Relaxed structures: Zn2SeS

In strained Zn2SeS, one Se atom in 8 was replaced by N, P or Cl. All runs used one cell of 32 atoms, in which the atoms and the lattice normal to the strained plane relaxed.

Zn2SeS (P-4m2), under +2% of biaxial strain in the (001) plane, relaxed in PBEsol (VASP):
{"group": "P-4m2", "cell": {"a": 3.966, "c": 5.368}, "sites": [["S", "1b", 0.5, 0.5, 0], ["Se", "1d", 0, 0, 0.5], ["Zn", "2g", 0, 0.5, 0.2362]]}

N substituting for Se in Zn2SeS (P-4m2), under +2% of biaxial strain in the (001) plane, 1 in 8, relaxed in PBEsol (VASP):
{"group": "I-42m", "cell": {"a": 11.217, "c": 10.38}, "sites": [["N", "2a", 0, 0, 0], ["S", "16j", 0.0008, 0.2454, 0.2437], ["Se", "2b", 0, 0, 0.5], ["Se", "4c", 0, 0.5, 0], ["Se", "8i", 0.245, 0.245, 0.0031], ["Zn", "8i", 0.1019, 0.1019, 0.1066], ["Zn", "8i", 0.1273, 0.1273, 0.6335], ["Zn", "16j", 0.1251, 0.3711, 0.3649]]}

P substituting for Se in Zn2SeS (P-4m2), under +2% of biaxial strain in the (001) plane, 1 in 8, relaxed in PBEsol (VASP):
{"group": "I-42m", "cell": {"a": 11.217, "c": 10.659}, "sites": [["P", "2a", 0, 0, 0], ["S", "16j", 0.0005, 0.2496, 0.2496], ["Se", "2b", 0, 0, 0.5], ["Se", "4c", 0, 0.5, 0], ["Se", "8i", 0.249, 0.249, 0.0012], ["Zn", "8i", 0.1179, 0.1179, 0.1252], ["Zn", "8i", 0.1253, 0.1253, 0.6328], ["Zn", "16j", 0.1253, 0.3742, 0.8676]]}

Cl substituting for Se in Zn2SeS (P-4m2), under +2% of biaxial strain in the (001) plane, 1 in 8, relaxed in PBEsol (VASP):
{"group": "I-42m", "cell": {"a": 11.217, "c": 10.866}, "sites": [["Cl", "2a", 0, 0, 0], ["S", "16j", 0.0016, 0.2495, 0.7502], ["Se", "2b", 0, 0, 0.5], ["Se", "4c", 0, 0.5, 0], ["Se", "8i", 0.2492, 0.2492, 0.9982], ["Zn", "8i", 0.1253, 0.1253, 0.6306], ["Zn", "8i", 0.1314, 0.1314, 0.1401], ["Zn", "16j", 0.1237, 0.3752, 0.3677]]}
